Relaxed structures: W2MoSe4Te2

In W2MoSe4Te2, every W atom was replaced by V, Nb, Hf or Ta. Each began in the structure of W2MoSe4Te2, and the atoms and the lattice relaxed within its symmetry.

W2MoSe4Te2 (P-6m2), unstable to distortion according to a learned potential, relaxed in r2SCAN+rVV10 (VASP):
{"group": "P-6m2", "cell": {"a": 3.377, "c": 20.945}, "sites": [["Mo", "1a", 0, 0, 0], ["Se", "2g", 0, 0, 0.2512], ["Se", "2g", 0, 0, 0.4081], ["Te", "2i", "2/3", "1/3", 0.0889], ["W", "2i", "2/3", "1/3", 0.3297]]}

W2MoSe4Te2 (P-6m2), unstable to distortion according to a learned potential, relaxed in rev-vdW-DF2 (VASP):
{"group": "P-6m2", "cell": {"a": 3.374, "c": 20.792}, "sites": [["Mo", "1a", 0, 0, 0], ["Se", "2g", 0, 0, 0.2491], ["Se", "2g", 0, 0, 0.4089], ["Te", "2i", "2/3", "1/3", 0.0903], ["W", "2i", "2/3", "1/3", 0.3291]]}

Nb2MoSe4Te2 (P-6m2), unstable to distortion according to a learned potential, relaxed in rev-vdW-DF2 (VASP):
{"group": "P-6m2", "cell": {"a": 3.478, "c": 20.094}, "sites": [["Mo", "1a", 0, 0, 0], ["Nb", "2i", "2/3", "1/3", 0.3317], ["Se", "2g", 0, 0, 0.2481], ["Se", "2g", 0, 0, 0.4144], ["Te", "2i", "2/3", "1/3", 0.0915]]}

Hf2MoSe4Te2 (P-6m2), unstable to distortion according to a learned potential, relaxed in rev-vdW-DF2 (VASP):
{"group": "P-6m2", "cell": {"a": 3.612, "c": 20.303}, "sites": [["Hf", "2i", "2/3", "1/3", 0.3286], ["Mo", "1a", 0, 0, 0], ["Se", "2g", 0, 0, 0.2449], ["Se", "2g", 0, 0, 0.4114], ["Te", "2i", "2/3", "1/3", 0.088]]}

Ta2MoSe4Te2 (P-6m2), unstable to distortion according to a learned potential, relaxed in rev-vdW-DF2 (VASP):
{"group": "P-6m2", "cell": {"a": 3.469, "c": 20.437}, "sites": [["Mo", "1a", 0, 0, 0], ["Se", "2g", 0, 0, 0.248], ["Se", "2g", 0, 0, 0.412], ["Ta", "2i", "2/3", "1/3", 0.3301], ["Te", "2i", "2/3", "1/3", 0.0903]]}

Hf2MoSe4Te2 (P-6m2), held on the lattice of W2MoSe4Te2, relaxed in r2SCAN+rVV10 (VASP):
{"group": "P-6m2", "cell": {"a": 3.377, "c": 20.965}, "sites": [["Hf", "2i", "2/3", "1/3", 0.3312], ["Mo", "1a", 0, 0, 0], ["Se", "2g", 0, 0, 0.248], ["Se", "2g", 0, 0, 0.4138], ["Te", "2i", "2/3", "1/3", 0.0892]]}

Hf2MoSe4Te2 (P-6m2), held on the lattice of W2MoSe4Te2, relaxed in rev-vdW-DF2 (VASP):
{"group": "P-6m2", "cell": {"a": 3.374, "c": 20.808}, "sites": [["Hf", "2i", "2/3", "1/3", 0.3311], ["Mo", "1a", 0, 0, 0], ["Se", "2g", 0, 0, 0.2459], ["Se", "2g", 0, 0, 0.4155], ["Te", "2i", "2/3", "1/3", 0.0908]]}
